Relaxed structures: TiRh2Zn

In TiRh2Zn, every Ti atom was replaced by Zr, Nb or Ta. Each began in the structure of TiRh2Zn, and the atoms and the lattice relaxed within its symmetry.

TiRh2Zn (Fm-3m), relaxed in PBEsol (our DFT code):
{"group": "Fm-3m", "cell": {"a": 6.015}, "sites": [["Rh", "8c", 0.25, 0.25, 0.25], ["Ti", "4a", 0, 0, 0], ["Zn", "4b", 0, 0, 0.5]]}

TiRh2Zn (Fm-3m), relaxed in rev-vdW-DF2 (Quantum ESPRESSO):
{"group": "Fm-3m", "cell": {"a": 6.051}, "sites": [["Rh", "8c", 0.25, 0.25, 0.25], ["Ti", "4a", 0, 0, 0], ["Zn", "4b", 0, 0, 0.5]]}

TiRh2Zn (Fm-3m), relaxed in rMS-RPBEl (VASP):
{"group": "Fm-3m", "cell": {"a": 6.06}, "sites": [["Rh", "8c", 0.25, 0.25, 0.25], ["Ti", "4a", 0, 0, 0], ["Zn", "4b", 0, 0, 0.5]]}

TiRh2Zn (Fm-3m), relaxed in r2SCAN+D3(BJ)-ATM (our DFT code):
{"group": "Fm-3m", "cell": {"a": 6.031}, "sites": [["Rh", "8c", 0.25, 0.25, 0.25], ["Ti", "4a", 0, 0, 0], ["Zn", "4b", 0, 0, 0.5]]}

TiRh2Zn (Fm-3m), relaxed in HSE06 (our DFT code):
{"group": "Fm-3m", "cell": {"a": 6.036}, "sites": [["Rh", "8c", 0.25, 0.25, 0.25], ["Ti", "4a", 0, 0, 0], ["Zn", "4b", 0, 0, 0.5]]}

TiRh2Zn (Fm-3m), relaxed in HSEsol+SOC (our DFT code):
{"group": "Fm-3m", "cell": {"a": 5.985}, "sites": [["Rh", "8c", 0.25, 0.25, 0.25], ["Ti", "4a", 0, 0, 0], ["Zn", "4b", 0, 0, 0.5]]}

TiRh2Zn (Fm-3m), relaxed in AM05 (SIESTA):
{"group": "Fm-3m", "cell": {"a": 6.019}, "sites": [["Rh", "8c", 0.25, 0.25, 0.25], ["Ti", "4a", 0, 0, 0], ["Zn", "4b", 0, 0, 0.5]]}

ZrRh2Zn (Fm-3m), relaxed in r2SCAN (our DFT code):
{"group": "Fm-3m", "cell": {"a": 6.259}, "sites": [["Rh", "8c", 0.25, 0.25, 0.25], ["Zn", "4b", 0, 0, 0.5], ["Zr", "4a", 0, 0, 0]]}

ZrRh2Zn (Fm-3m), relaxed in PBEsol (our DFT code):
{"group": "Fm-3m", "cell": {"a": 6.222}, "sites": [["Rh", "8c", 0.25, 0.25, 0.25], ["Zn", "4b", 0, 0, 0.5], ["Zr", "4a", 0, 0, 0]]}

ZrRh2Zn (Fm-3m), relaxed in rev-vdW-DF2 (Quantum ESPRESSO):
{"group": "Fm-3m", "cell": {"a": 6.265}, "sites": [["Rh", "8c", 0.25, 0.25, 0.25], ["Zn", "4b", 0, 0, 0.5], ["Zr", "4a", 0, 0, 0]]}

ZrRh2Zn (Fm-3m), relaxed in rMS-RPBEl (VASP):
{"group": "Fm-3m", "cell": {"a": 6.266}, "sites": [["Rh", "8c", 0.25, 0.25, 0.25], ["Zn", "4b", 0, 0, 0.5], ["Zr", "4a", 0, 0, 0]]}

ZrRh2Zn (Fm-3m), relaxed in r2SCAN+D3(BJ)-ATM (our DFT code):
{"group": "Fm-3m", "cell": {"a": 6.244}, "sites": [["Rh", "8c", 0.25, 0.25, 0.25], ["Zn", "4b", 0, 0, 0.5], ["Zr", "4a", 0, 0, 0]]}

ZrRh2Zn (Fm-3m), relaxed in HSE06 (our DFT code):
{"group": "Fm-3m", "cell": {"a": 6.251}, "sites": [["Rh", "8c", 0.25, 0.25, 0.25], ["Zn", "4b", 0, 0, 0.5], ["Zr", "4a", 0, 0, 0]]}

ZrRh2Zn (Fm-3m), relaxed in HSEsol+SOC (our DFT code):
{"group": "Fm-3m", "cell": {"a": 6.199}, "sites": [["Rh", "8c", 0.25, 0.25, 0.25], ["Zn", "4b", 0, 0, 0.5], ["Zr", "4a", 0, 0, 0]]}

ZrRh2Zn (Fm-3m), relaxed in AM05 (SIESTA):
{"group": "Fm-3m", "cell": {"a": 6.224}, "sites": [["Rh", "8c", 0.25, 0.25, 0.25], ["Zn", "4b", 0, 0, 0.5], ["Zr", "4a", 0, 0, 0]]}

NbRh2Zn (Fm-3m), unstable to distortion according to a learned potential, relaxed in rev-vdW-DF2 (Quantum ESPRESSO):
{"group": "Fm-3m", "cell": {"a": 6.17}, "sites": [["Nb", "4a", 0, 0, 0], ["Rh", "8c", 0.25, 0.25, 0.25], ["Zn", "4b", 0, 0, 0.5]]}

NbRh2Zn (Fm-3m), unstable to distortion according to a learned potential, relaxed in rMS-RPBEl (VASP):
{"group": "Fm-3m", "cell": {"a": 6.165}, "sites": [["Nb", "4a", 0, 0, 0], ["Rh", "8c", 0.25, 0.25, 0.25], ["Zn", "4b", 0, 0, 0.5]]}

NbRh2Zn (Fm-3m), unstable to distortion according to a learned potential, relaxed in HSE06 (our DFT code):
{"group": "Fm-3m", "cell": {"a": 6.15}, "sites": [["Nb", "4a", 0, 0, 0], ["Rh", "8c", 0.25, 0.25, 0.25], ["Zn", "4b", 0, 0, 0.5]]}

NbRh2Zn (Fm-3m), unstable to distortion according to a learned potential, relaxed in HSEsol+SOC (our DFT code):
{"group": "Fm-3m", "cell": {"a": 6.103}, "sites": [["Nb", "4a", 0, 0, 0], ["Rh", "8c", 0.25, 0.25, 0.25], ["Zn", "4b", 0, 0, 0.5]]}

TaRh2Zn (Fm-3m), unstable to distortion according to a learned potential, relaxed in r2SCAN (our DFT code):
{"group": "Fm-3m", "cell": {"a": 6.156}, "sites": [["Rh", "8c", 0.25, 0.25, 0.25], ["Ta", "4a", 0, 0, 0], ["Zn", "4b", 0, 0, 0.5]]}

TaRh2Zn (Fm-3m), unstable to distortion according to a learned potential, relaxed in PBEsol (our DFT code):
{"group": "Fm-3m", "cell": {"a": 6.13}, "sites": [["Rh", "8c", 0.25, 0.25, 0.25], ["Ta", "4a", 0, 0, 0], ["Zn", "4b", 0, 0, 0.5]]}

TaRh2Zn (Fm-3m), unstable to distortion according to a learned potential, relaxed in rev-vdW-DF2 (Quantum ESPRESSO):
{"group": "Fm-3m", "cell": {"a": 6.166}, "sites": [["Rh", "8c", 0.25, 0.25, 0.25], ["Ta", "4a", 0, 0, 0], ["Zn", "4b", 0, 0, 0.5]]}

TaRh2Zn (Fm-3m), unstable to distortion according to a learned potential, relaxed in rMS-RPBEl (VASP):
{"group": "Fm-3m", "cell": {"a": 6.158}, "sites": [["Rh", "8c", 0.25, 0.25, 0.25], ["Ta", "4a", 0, 0, 0], ["Zn", "4b", 0, 0, 0.5]]}

TaRh2Zn (Fm-3m), unstable to distortion according to a learned potential, relaxed in HSE06 (our DFT code):
{"group": "Fm-3m", "cell": {"a": 6.15}, "sites": [["Rh", "8c", 0.25, 0.25, 0.25], ["Ta", "4a", 0, 0, 0], ["Zn", "4b", 0, 0, 0.5]]}

TaRh2Zn (Fm-3m), unstable to distortion according to a learned potential, relaxed in HSEsol+SOC (our DFT code):
{"group": "Fm-3m", "cell": {"a": 6.103}, "sites": [["Rh", "8c", 0.25, 0.25, 0.25], ["Ta", "4a", 0, 0, 0], ["Zn", "4b", 0, 0, 0.5]]}

ZrRh2Zn (Fm-3m), held on the lattice of TiRh2Zn, relaxed in r2SCAN (our DFT code):
{"group": "Fm-3m", "cell": {"a": 6.045}, "sites": [["Rh", "8c", 0.25, 0.25, 0.25], ["Zn", "4b", 0, 0, 0.5], ["Zr", "4a", 0, 0, 0]]}

ZrRh2Zn (Fm-3m), held on the lattice of TiRh2Zn, relaxed in PBEsol (our DFT code):
{"group": "Fm-3m", "cell": {"a": 6.015}, "sites": [["Rh", "8c", 0.25, 0.25, 0.25], ["Zn", "4b", 0, 0, 0.5], ["Zr", "4a", 0, 0, 0]]}

ZrRh2Zn (Fm-3m), held on the lattice of TiRh2Zn, relaxed in rev-vdW-DF2 (Quantum ESPRESSO):
{"group": "Fm-3m", "cell": {"a": 6.051}, "sites": [["Rh", "8c", 0.25, 0.25, 0.25], ["Zn", "4b", 0, 0, 0.5], ["Zr", "4a", 0, 0, 0]]}

ZrRh2Zn (Fm-3m), held on the lattice of TiRh2Zn, relaxed in rMS-RPBEl (VASP):
{"group": "Fm-3m", "cell": {"a": 6.06}, "sites": [["Rh", "8c", 0.25, 0.25, 0.25], ["Zn", "4b", 0, 0, 0.5], ["Zr", "4a", 0, 0, 0]]}

ZrRh2Zn (Fm-3m), held on the lattice of TiRh2Zn, relaxed in HSE06 (our DFT code):
{"group": "Fm-3m", "cell": {"a": 6.036}, "sites": [["Rh", "8c", 0.25, 0.25, 0.25], ["Zn", "4b", 0, 0, 0.5], ["Zr", "4a", 0, 0, 0]]}

ZrRh2Zn (Fm-3m), held on the lattice of TiRh2Zn, relaxed in HSEsol+SOC (our DFT code):
{"group": "Fm-3m", "cell": {"a": 5.985}, "sites": [["Rh", "8c", 0.25, 0.25, 0.25], ["Zn", "4b", 0, 0, 0.5], ["Zr", "4a", 0, 0, 0]]}
